Computed properties of Ba2Mg6In (C2/m)

The starting structure is a calculated one from the Alexandria database (agm005753734).

Method
Structure relaxed by r2SCAN in our DFT code. Also run on that structure: the hybrid HSE06 (our DFT code). Relaxed separately: PBEsol (our DFT code).

Computing times, on virtual CPUs of a shared AMD EPYC server
Method | k-points | One run
r2SCAN (our DFT code) | 6×6×5 | 94 s on 1 CPU
r2SCAN (VASP) | 6×6×5 | not given
PBEsol (our DFT code) | 6×6×5 | 64 s on 1 CPU
r2SCAN+D3(BJ) (our DFT code) | 6×6×5 | 58 s on 1 CPU
HSE06 (our DFT code) | 6×6×5 | 39 s on 8 CPUs
HISS (our DFT code) | 6×6×5 | 49 s on 8 CPUs
One run is the wall time to compute the 9-atom cell from scratch, at fixed geometry with those k-points, plus any analysis of its bands, orbitals and charges, which differs between methods.

HSE06 tends to make a metal's bands too wide and its moments too large, so a GGA is often nearer to measurement. The density of states is a broadened average over interpolated bands, and can be 20% or more from the value at the Fermi level itself.

Structure
The crystal is monoclinic (C2/m). Its primitive cell in fractional coordinates:
a, b, c = 6.379, 6.379, 7.429 Å; α, β, γ = 95.68°, 95.68°, 65.69°
Mg 0.1287 0.1287 0.6772
Mg 0.8713 0.8713 0.3228
Mg 0.8432 0.3881 0.3678
Mg 0.1568 0.6119 0.6322
Mg 0.6119 0.1568 0.6322
Mg 0.3881 0.8432 0.3678
In 0 0 0
Ba 0.3419 0.3419 0.1143
Ba 0.6581 0.6581 0.8857

Properties
Formation energy (eV/atom): r2SCAN gives −0.132, PBEsol gives −0.122
Volume per atom (Å³): r2SCAN gives 30.40, PBEsol gives 29.36
Bulk modulus (GPa): PBEsol gives 28
Density of states at E_F (states/eV per atom): r2SCAN gives 0.54, HSE06 gives 0.47, PBEsol gives 0.61
Shear modulus (GPa): PBEsol gives 12
Debye temperature from elasticity (K): PBEsol gives 201

It has no band gap in r2SCAN. It has none in HSE06 or HISS either. With 8×8×6 k-points in place of 6×6×5, r2SCAN gives a density of states at E_F of 0.60 states/eV per atom.

Stability
At 0 K, PBEsol finds no imaginary vibration at the zone centre.